Relaxed structures: CaMoO3

In CaMoO3, one Mo atom in 8 was replaced by In, Sb or Ta. All runs used one cell of 40 atoms, in which the atoms and the lattice relaxed.

In substituting for Mo in CaMoO3 (Pnma), 1 in 8, relaxed in r2SCAN:
{"group": "P-1", "cell": {"a": 7.804, "b": 7.821, "c": 9.47, "alpha": 113.48, "beta": 113.41, "gamma": 91.83}, "sites": [["Ca", "2i", 0.0911, 0.1468, 0.7461], ["Ca", "2i", 0.1055, 0.6588, 0.7532], ["Ca", "2i", 0.398, 0.847, 0.2545], ["Ca", "2i", 0.4106, 0.3619, 0.2503], ["In", "1a", 0, 0, 0], ["Mo", "1c", 0, 0.5, 0], ["Mo", "1d", 0.5, 0, 0], ["Mo", "1e", 0.5, 0.5, 0], ["Mo", "2i", 0.2499, 0.2519, 0.5024], ["Mo", "2i", 0.2508, 0.7499, 0.5007], ["O", "2i", 0.0178, 0.8064, 0.535], ["O", "2i", 0.0759, 0.5924, 0.2476], ["O", "2i", 0.0845, 0.7727, 0.0572], ["O", "2i", 0.1677, 0.2053, 0.2617], ["O", "2i", 0.2283, 0.0175, 0.9344], ["O", "2i", 0.2338, 0.5242, 0.5502], ["O", "2i", 0.2623, 0.4724, 0.0356], ["O", "2i", 0.2698, 0.9861, 0.4639], ["O", "2i", 0.3498, 0.3327, 0.7533], ["O", "2i", 0.4326, 0.9036, 0.753], ["O", "2i", 0.4378, 0.7331, 0.9618], ["O", "2i", 0.4758, 0.69, 0.4549]]}

In substituting for Mo in CaMoO3 (Pnma), 1 in 8, relaxed in PBEsol:
{"group": "P-1", "cell": {"a": 7.772, "b": 7.788, "c": 9.422, "alpha": 113.38, "beta": 113.33, "gamma": 92.01}, "sites": [["Ca", "2i", 0.0901, 0.1479, 0.7455], ["Ca", "2i", 0.1058, 0.66, 0.7538], ["Ca", "2i", 0.3992, 0.8467, 0.255], ["Ca", "2i", 0.4121, 0.3631, 0.2503], ["In", "1a", 0, 0, 0], ["Mo", "1c", 0, 0.5, 0], ["Mo", "1d", 0.5, 0, 0], ["Mo", "1e", 0.5, 0.5, 0], ["Mo", "2i", 0.2497, 0.2517, 0.5022], ["Mo", "2i", 0.2511, 0.7499, 0.5008], ["O", "2i", 0.0178, 0.8055, 0.5345], ["O", "2i", 0.0765, 0.5919, 0.2479], ["O", "2i", 0.0869, 0.7734, 0.0588], ["O", "2i", 0.1687, 0.2087, 0.2621], ["O", "2i", 0.2269, 0.0159, 0.9309], ["O", "2i", 0.2348, 0.5246, 0.5511], ["O", "2i", 0.2621, 0.4718, 0.0346], ["O", "2i", 0.2691, 0.9862, 0.4642], ["O", "2i", 0.3502, 0.3332, 0.7532], ["O", "2i", 0.4333, 0.9029, 0.7527], ["O", "2i", 0.4387, 0.7328, 0.9624], ["O", "2i", 0.4758, 0.6908, 0.4547]]}

In substituting for Mo in CaMoO3 (Pnma), 1 in 8, relaxed in HSE06 (doubtful: the cells may differ in a second way, such as a distortion that only some of them made, so their differences needn't come from the stated change):
{"group": "P-1", "cell": {"a": 7.766, "b": 7.82, "c": 9.443, "alpha": 113.44, "beta": 113.24, "gamma": 91.68}, "sites": [["Ca", "2i", 0.0898, 0.1473, 0.7469], ["Ca", "2i", 0.1059, 0.6536, 0.7545], ["Ca", "2i", 0.395, 0.8487, 0.2541], ["Ca", "2i", 0.4111, 0.3656, 0.2534], ["In", "1a", 0, 0, 0], ["Mo", "1c", 0, 0.5, 0], ["Mo", "1d", 0.5, 0, 0], ["Mo", "1e", 0.5, 0.5, 0], ["Mo", "2i", 0.2482, 0.2519, 0.5013], ["Mo", "2i", 0.2501, 0.7514, 0.5027], ["O", "2i", 0.0227, 0.8018, 0.535], ["O", "2i", 0.0766, 0.5964, 0.2493], ["O", "2i", 0.0814, 0.7781, 0.0632], ["O", "2i", 0.1642, 0.2053, 0.2588], ["O", "2i", 0.2351, 0.5192, 0.5493], ["O", "2i", 0.2378, 0.0182, 0.9388], ["O", "2i", 0.2558, 0.4754, 0.0353], ["O", "2i", 0.2674, 0.9938, 0.4695], ["O", "2i", 0.3546, 0.3353, 0.7591], ["O", "2i", 0.4355, 0.7324, 0.9611], ["O", "2i", 0.4382, 0.9013, 0.7526], ["O", "2i", 0.4736, 0.6937, 0.4578]]}

Sb substituting for Mo in CaMoO3 (Pnma), 1 in 8, relaxed in r2SCAN:
40
Lattice="0.0321 5.4336 -5.6172 0.0298 -5.4189 -5.603 -7.7676 5.4247 -0.0496" pbc="T T T"
Sb 0.056 0.017 -11.214
O -0.451 -1.021 -9.568
Ca -5.745 5.501 -8.71
O -1.89 2.304 -8.554
Mo 0.04 -2.699 -8.406
Mo -3.845 2.725 -8.443
Mo 0.041 2.727 -8.413
O -5.798 3.176 -8.32
Ca -1.954 -0.029 -8.114
O -7.424 6.592 -7.295
O -4.181 6.551 -7.274
O -4.129 1.127 -7.249
O -3.534 -1.57 -6.813
O -0.267 -1.599 -6.811
O -3.553 3.854 -6.803
O -0.458 3.824 -6.72
Ca -5.735 2.715 -5.947
Ca -5.779 7.984 -5.932
O -1.882 6.058 -5.837
O -1.903 0.371 -5.7
Mo -3.856 0.018 -5.628
Mo 0.025 0.01 -5.604
O -5.814 5.075 -5.558
Mo -3.862 5.427 -5.63
O -5.835 -0.613 -5.42
Ca -1.939 -2.539 -5.326
Ca -1.982 2.731 -5.311
O -7.259 1.621 -4.538
O -4.164 1.592 -4.456
O -7.449 7.044 -4.446
O -4.181 7.016 -4.447
O -3.535 -1.107 -3.986
O -0.292 -1.146 -3.962
O -3.587 4.316 -4.009
Ca -5.765 5.473 -3.143
O -1.919 2.269 -2.938
Mo -3.873 2.72 -2.815
O -5.827 3.141 -2.704
Ca -1.973 -0.056 -2.548
O -7.266 6.466 -1.689

Sb substituting for Mo in CaMoO3 (Pnma), 1 in 8, relaxed in PBEsol:
40
Lattice="0.0272 5.4267 -5.6247 0.0201 -5.4038 -5.6027 -7.7476 5.4102 -0.0635" pbc="T T T"
Sb 0.042 0.026 -11.222
O -0.514 -1.078 -9.476
Ca -5.754 5.508 -8.734
O -1.886 2.268 -8.638
Mo -3.842 2.721 -8.461
Mo 0.028 -2.688 -8.409
Mo 0.032 2.727 -8.42
O -5.796 3.176 -8.387
Ca -1.973 -0.013 -8.104
O -7.438 6.556 -7.324
O -4.239 6.555 -7.281
O -4.119 1.153 -7.227
O -0.233 -1.609 -6.781
O -3.504 -1.536 -6.842
O -0.563 3.721 -6.808
O -3.573 3.864 -6.841
Ca -5.732 2.711 -6.002
O -2.018 6.103 -5.885
Ca -5.771 7.944 -5.94
O -1.899 0.376 -5.707
Mo -3.857 5.415 -5.652
Mo -3.855 0.024 -5.627
Mo 0.018 0.014 -5.608
O -5.813 5.062 -5.572
O -5.695 -0.664 -5.394
Ca -1.941 -2.505 -5.339
Ca -1.98 2.728 -5.277
O -7.147 1.717 -4.47
O -7.479 7.047 -4.497
O -4.138 1.575 -4.438
O -4.208 6.975 -4.437
O -3.592 4.286 -4.052
O -3.473 -1.116 -3.998
O -0.274 -1.118 -3.955
Ca -5.738 5.451 -3.175
O -1.915 2.263 -2.892
Mo -3.869 2.718 -2.818
O -5.826 3.171 -2.641
Ca -1.958 -0.07 -2.545
O -7.196 6.517 -1.803

Sb substituting for Mo in CaMoO3 (Pnma), 1 in 8, relaxed in HSE06 (doubtful: the cells may differ in a second way, such as a distortion that only some of them made, so their differences needn't come from the stated change):
40
Lattice="0.0076 5.4164 -5.629 0.0396 -5.3696 -5.5835 -7.7984 5.4161 -0.0754" pbc="T T T"
Sb 0.042 0.05 -11.206
O -0.536 -1.02 -9.636
Ca -5.776 5.485 -8.741
O -1.954 2.299 -8.547
Mo 0.036 -2.658 -8.392
Mo -3.865 2.741 -8.433
Mo 0.023 2.735 -8.415
O -5.764 3.19 -8.31
Ca -1.984 -0.014 -8.141
O -4.089 1.167 -7.261
O -4.209 6.568 -7.303
O -7.483 6.665 -7.346
O -0.274 -1.571 -6.877
O -3.563 -1.522 -6.796
O -3.602 3.889 -6.804
O -0.529 3.883 -6.761
Ca -5.745 2.69 -5.951
Ca -5.804 7.963 -5.967
O -1.872 6.064 -5.862
O -1.863 0.361 -5.674
Mo -3.909 5.439 -5.653
Mo -3.855 0.028 -5.624
Mo 0.018 0.026 -5.6
O -5.899 5.112 -5.602
O -5.891 -0.598 -5.414
Ca -1.961 -2.498 -5.309
Ca -2.018 2.779 -5.324
O -7.23 1.584 -4.514
O -4.156 1.577 -4.478
O -4.204 6.993 -4.478
O -7.489 7.04 -4.396
O -3.556 -1.101 -3.97
O -3.667 4.297 -4.022
O -0.278 -1.193 -3.928
Ca -5.781 5.486 -3.135
O -2.001 2.278 -2.963
Mo -3.898 2.728 -2.844
O -5.807 3.168 -2.736
Ca -1.989 -0.019 -2.533
O -7.225 6.491 -1.637

Ta substituting for Mo in CaMoO3 (Pnma), 1 in 8, relaxed in r2SCAN:
{"group": "P-1", "cell": {"a": 7.793, "b": 7.799, "c": 9.478, "alpha": 113.51, "beta": 113.52, "gamma": 91.72}, "sites": [["Ca", "2i", 0.0939, 0.1454, 0.744], ["Ca", "2i", 0.1044, 0.6499, 0.7453], ["Ca", "2i", 0.3985, 0.8441, 0.2539], ["Ca", "2i", 0.4117, 0.3585, 0.2514], ["Mo", "1c", 0, 0.5, 0], ["Mo", "1d", 0.5, 0, 0], ["Mo", "1e", 0.5, 0.5, 0], ["Mo", "2i", 0.2509, 0.75, 0.5], ["Mo", "2i", 0.2511, 0.2515, 0.5031], ["O", "2i", 0.0208, 0.8125, 0.54], ["O", "2i", 0.0738, 0.5971, 0.2492], ["O", "2i", 0.0747, 0.7824, 0.0494], ["O", "2i", 0.1554, 0.1848, 0.2466], ["O", "2i", 0.2228, 0.0262, 0.9529], ["O", "2i", 0.2285, 0.5194, 0.5416], ["O", "2i", 0.2652, 0.479, 0.0413], ["O", "2i", 0.2733, 0.9842, 0.461], ["O", "2i", 0.347, 0.331, 0.7509], ["O", "2i", 0.4229, 0.9063, 0.751], ["O", "2i", 0.4383, 0.7313, 0.9597], ["O", "2i", 0.4783, 0.6874, 0.4593], ["Ta", "1a", 0, 0, 0]]}

Ta substituting for Mo in CaMoO3 (Pnma), 1 in 8, relaxed in PBEsol:
{"group": "P-1", "cell": {"a": 7.76, "b": 7.766, "c": 9.429, "alpha": 113.44, "beta": 113.41, "gamma": 91.94}, "sites": [["Ca", "2i", 0.1453, 0.5897, 0.7464], ["Ca", "2i", 0.1614, 0.1072, 0.7488], ["Ca", "2i", 0.3489, 0.4023, 0.2559], ["Ca", "2i", 0.3591, 0.9057, 0.2549], ["Mo", "1c", 0, 0.5, 0], ["Mo", "1d", 0.5, 0, 0], ["Mo", "1e", 0.5, 0.5, 0], ["Mo", "2i", 0.249, 0.75, 0.5], ["Mo", "2i", 0.2517, 0.2513, 0.5026], ["O", "2i", 0.0191, 0.2285, 0.5406], ["O", "2i", 0.025, 0.732, 0.9513], ["O", "2i", 0.0919, 0.0633, 0.2478], ["O", "2i", 0.1742, 0.6524, 0.2489], ["O", "2i", 0.1878, 0.4768, 0.4608], ["O", "2i", 0.2254, 0.4377, 0.9597], ["O", "2i", 0.2711, 0.0731, 0.0466], ["O", "2i", 0.3129, 0.0223, 0.5413], ["O", "2i", 0.3276, 0.8455, 0.7512], ["O", "2i", 0.4039, 0.4206, 0.751], ["O", "2i", 0.4781, 0.771, 0.0402], ["O", "2i", 0.4811, 0.2723, 0.46], ["Ta", "1a", 0, 0, 0]]}
